Relaxed structures: WZrSeTe3

One point defect at a time was put into WZrSeTe3: Te vacancy (site 3 of 3); W vacancy. The perfect cell has 24 atoms. Its lattice was held, and the atoms relaxed.

A neutral Te vacancy (site 3 of 3) in WZrSeTe3 (P3m1), 24-atom cell, relaxed in rev-vdW-DF2 (VASP):
{"group": "P3m1", "cell": {"a": 7.31, "c": 13.733}, "sites": [["Se", "1c", "2/3", "1/3", 0.6174], ["Se", "3d", 0.1668, 0.3336, 0.618], ["Te", "1a", 0, 0, 0.3936], ["Te", "1c", "2/3", "1/3", 0.883], ["Te", "3d", 0.0088, 0.5044, 0.3791], ["Te", "3d", 0.1667, 0.3333, 0.8828], ["Te", "3d", 0.5004, 0.0008, 0.1265], ["W", "1c", "2/3", "1/3", 0.2547], ["W", "3d", 0.1517, 0.3034, 0.2532], ["Zr", "1a", 0, 0, 0.7371], ["Zr", "3d", 0.5001, 0.0002, 0.7367]]}

A neutral W vacancy in WZrSeTe3 (P3m1), 24-atom cell, relaxed in rev-vdW-DF2 (VASP):
{"group": "P3m1", "cell": {"a": 7.31, "c": 13.733}, "sites": [["Se", "1a", 0, 0, 0.6171], ["Se", "3d", 0.0015, 0.5007, 0.618], ["Te", "1a", 0, 0, 0.8818], ["Te", "1b", "1/3", "2/3", 0.1169], ["Te", "1b", "1/3", "2/3", 0.387], ["Te", "3d", 0.327, 0.1635, 0.1315], ["Te", "3d", 0.3457, 0.1729, 0.3808], ["Te", "3d", 0.5007, 0.0015, 0.8832], ["W", "3d", 0.0153, 0.5076, 0.2519], ["Zr", "1b", "1/3", "2/3", 0.738], ["Zr", "3d", 0.3332, 0.1666, 0.7362]]}
